Monoclinic AgBS2 from first principles

The starting structure is a calculated one from the Alexandria database (agm005793877).

The geometry is from HSE06+D3 (VASP, 520 eV cutoff) under symmetry constraints. Values from r2SCAN+D3(BJ) (our DFT code) follow a separate relaxation.

Computing times, on virtual CPUs of a shared AMD EPYC server
Method | k-points | One run
HSE06+D3 (VASP) | 3×3×3 | not given
r2SCAN+D3(BJ) (our DFT code) | 5×5×5 | 37 s on 1 CPU
MS1 (VASP) | 5×5×5 | not given
r2SCAN+rVV10 (VASP) | 5×5×5 | not given
ωB97X (VASP) | 3×3×3 | not given
One run is the wall time to compute the 8-atom cell from scratch, at fixed geometry with those k-points, plus any analysis of its bands, orbitals and charges, which differs between methods. Semilocal runs correct the energies, forces and stresses of HSE06+D3 (VASP) for a coarse k-mesh, and a single run's time leaves them out.

The formation energy's elemental references include the S8 molecule. HSE06+D3 (VASP): In tests on layered crystals, this functional mostly had a layer's own lattice within 1%, but put the layers 2 to 3% too far apart. The HSE06+D3 k-mesh is coarse, which can put its gap about 0.05 eV off.

The crystal is monoclinic (C2/c). Its primitive cell in JSON:
{"lattice_angstrom": [[5.9039, -0.0989, 0.0103], [-1.0337, 5.8135, 0.0103], [-1.5449, -1.8128, 4.6019]], "species": ["B", "B", "S", "S", "S", "S", "Ag", "Ag"], "fractional": [[0.5033, 0.4967, 0.25], [0.4967, 0.5033, 0.75], [0.7564, 0.531, 0.5991], [0.2436, 0.469, 0.4009], [0.469, 0.2436, 0.9009], [0.531, 0.7564, 0.0991], [0.8977, 0.1023, 0.25], [0.1023, 0.8977, 0.75]]}

At 0 K, HSE06+D3 finds no imaginary vibration at the zone centre, though the machine-learned potential PET-OMat-S+D3(BJ) finds almost no stiffness against one strain.

Method | Band gap (eV) | Formation energy (eV/atom) | Volume per atom (Å³) | Harmonic-mean electron mass (m_e)
HSE06+D3 | 2.70 | n/a | 19.71 | n/a
r2SCAN+D3(BJ) | 1.70 | −0.364 | 18.44 | 0.631

In HSE06+D3 the gap is indirect. ωB97X typically makes a semiconductor's gap 4.2 eV too wide. The hybrid ωB97X in the program VASP disagrees on the band gap, giving 7.32 eV. rVV10 in our DFT code disagrees on the harmonic-mean electron mass, giving 0.810 m_e. Local-orbital LDA in the program SIESTA has no result, as its relaxation didn't settle in 14 steps.